Computed properties of Ge2Zr2O3Te3 (P-4m2)

Ge2Zr2O3Te3 was derived from Pb2Zr2O3S3 (P-4m2; itself made from PbTiO3 by substitution) by replacing S by Te, then replacing Pb by Ge.

How was it computed?
The geometry is from rev-vdW-DF2 (VASP, 520 eV cutoff) under symmetry constraints.

Computing times, on virtual CPUs of a shared server
Method | k-points | One run
rev-vdW-DF2 (VASP) | 9×9×3 | 2.7 min on 6 CPUs
One run is the wall time to compute the 10-atom cell from scratch, at fixed geometry with those k-points, plus any analysis of its bands, orbitals and charges, which differs between methods.

A machine-learned potential finds that this structure, once disturbed, distorts and gains at least 169 meV per atom. The density of states is a broadened average over interpolated bands, and can be 20% or more from the value at the Fermi level itself. The orbitals' densities at the program's own Fermi level add up to more than the rev-vdW-DF2 density of states. Two such values in three are over 10% too low, and some by half. In a related crystal, the density of states at E_F still moved on a denser k-mesh.

Where are the atoms?
The crystal is tetragonal, P-4m2 (No. 115), with a = 4.064 Å, c = 14.045 Å. Its sites are O 2g (0, 1/2, 0.3784), 1c (1/2, 1/2, 1/2); Te 2g (1/2, 0, 0.2157), 1b (1/2, 1/2, 0); Zr 2f (1/2, 1/2, 0.3547); Ge 1a (0, 0, 0), 1d (0, 0, 1/2).

What does the calculation predict?
Formation energy (eV/atom): rev-vdW-DF2 gives −1.208
Volume per atom (Å³): rev-vdW-DF2 gives 23.20
Density of states at E_F (states/eV per atom): rev-vdW-DF2 gives 0.29

It has no band gap in rev-vdW-DF2.